Relaxed structures: IrCo5Ni4

In IrCo5Ni4, every Ir atom was replaced by Al, Rh or Pt. Each began in the structure of IrCo5Ni4, and the atoms and the lattice relaxed within its symmetry.

IrCo5Ni4 (P3m1), spin-polarized, relaxed in r2SCAN (VASP):
{"group": "P3m1", "cell": {"a": 2.54, "c": 20.125}, "sites": [["Co", "1a", 0, 0, 0.1497], ["Co", "1a", 0, 0, 0.9528], ["Co", "1c", "2/3", "1/3", 0.0485], ["Co", "1c", "2/3", "1/3", 0.2453], ["Co", "1c", "2/3", "1/3", 0.6568], ["Ir", "1a", 0, 0, 0.5511], ["Ni", "1a", 0, 0, 0.3438], ["Ni", "1a", 0, 0, 0.7547], ["Ni", "1c", "2/3", "1/3", 0.4431], ["Ni", "1c", "2/3", "1/3", 0.8544]]}

AlCo5Ni4 (P3m1), spin-polarized, relaxed in PBEsol (VASP):
{"group": "P3m1", "cell": {"a": 2.499, "c": 19.708}, "sites": [["Al", "1a", 0, 0, 0.5498], ["Co", "1a", 0, 0, 0.1502], ["Co", "1a", 0, 0, 0.9512], ["Co", "1c", "2/3", "1/3", 0.0494], ["Co", "1c", "2/3", "1/3", 0.2484], ["Co", "1c", "2/3", "1/3", 0.651], ["Ni", "1a", 0, 0, 0.348], ["Ni", "1a", 0, 0, 0.7499], ["Ni", "1c", "2/3", "1/3", 0.4505], ["Ni", "1c", "2/3", "1/3", 0.8516]]}

PtCo5Ni4 (P3m1), spin-polarized, relaxed in r2SCAN (VASP):
{"group": "P3m1", "cell": {"a": 2.54, "c": 20.277}, "sites": [["Co", "1a", 0, 0, 0.149], ["Co", "1a", 0, 0, 0.9534], ["Co", "1c", "2/3", "1/3", 0.0484], ["Co", "1c", "2/3", "1/3", 0.244], ["Co", "1c", "2/3", "1/3", 0.6606], ["Ni", "1a", 0, 0, 0.3416], ["Ni", "1a", 0, 0, 0.757], ["Ni", "1c", "2/3", "1/3", 0.4397], ["Ni", "1c", "2/3", "1/3", 0.8555], ["Pt", "1a", 0, 0, 0.5508]]}

PtCo5Ni4 (P3m1), spin-polarized, relaxed in PBEsol (VASP):
{"group": "P3m1", "cell": {"a": 2.52, "c": 20.073}, "sites": [["Co", "1a", 0, 0, 0.1479], ["Co", "1a", 0, 0, 0.9536], ["Co", "1c", "2/3", "1/3", 0.0495], ["Co", "1c", "2/3", "1/3", 0.244], ["Co", "1c", "2/3", "1/3", 0.6604], ["Ni", "1a", 0, 0, 0.3412], ["Ni", "1a", 0, 0, 0.7567], ["Ni", "1c", "2/3", "1/3", 0.4397], ["Ni", "1c", "2/3", "1/3", 0.8561], ["Pt", "1a", 0, 0, 0.5508]]}
